Relaxed structures: AlVSe4

One point defect at a time was put into strained AlVSe4: V-on-Al antisite; Al-on-V antisite. The perfect cell has 30 atoms. Its lattice was held, and the atoms relaxed.

AlVSe4 (I-4), under +1.2% of biaxial strain in the (001) plane, relaxed in PBEsol (VASP):
{"group": "I-4", "cell": {"a": 5.519, "c": 10.049}, "sites": [["Al", "2c", 0, 0.5, 0.25], ["Se", "8g", 0.2354, 0.7429, 0.8783], ["V", "2a", 0, 0, 0]]}

A neutral V-on-Al antisite in AlVSe4 (I-4), under +1.2% of biaxial strain in the (001) plane, 30-atom cell, spin-polarized, relaxed in PBEsol (VASP):
{"group": "I-4", "cell": {"a": 12.341, "c": 10.049}, "sites": [["Al", "8g", 0.1002, 0.3009, 0.0023], ["Se", "8g", 0.0433, 0.6564, 0.6263], ["Se", "8g", 0.0442, 0.1457, 0.8744], ["Se", "8g", 0.0442, 0.1522, 0.3743], ["Se", "8g", 0.0573, 0.6446, 0.1274], ["Se", "8g", 0.2449, 0.7466, 0.8662], ["V", "2b", 0, 0, 0.5], ["V", "2c", 0, 0.5, 0.25], ["V", "8g", 0.0985, 0.803, 0.7457]]}

A neutral Al-on-V antisite in AlVSe4 (I-4), under +1.2% of biaxial strain in the (001) plane, 30-atom cell, spin-polarized, relaxed in PBEsol (VASP):
{"group": "I-4", "cell": {"a": 12.341, "c": 10.049}, "sites": [["Al", "2a", 0, 0, 0], ["Al", "2c", 0, 0.5, 0.25], ["Al", "8g", 0.0904, 0.797, 0.7521], ["Se", "8g", 0.0454, 0.6411, 0.6173], ["Se", "8g", 0.0477, 0.1511, 0.377], ["Se", "8g", 0.0566, 0.6581, 0.126], ["Se", "8g", 0.0668, 0.1497, 0.8709], ["Se", "8g", 0.2488, 0.2509, 0.6169], ["V", "8g", 0.0996, 0.2992, 0.4969]]}
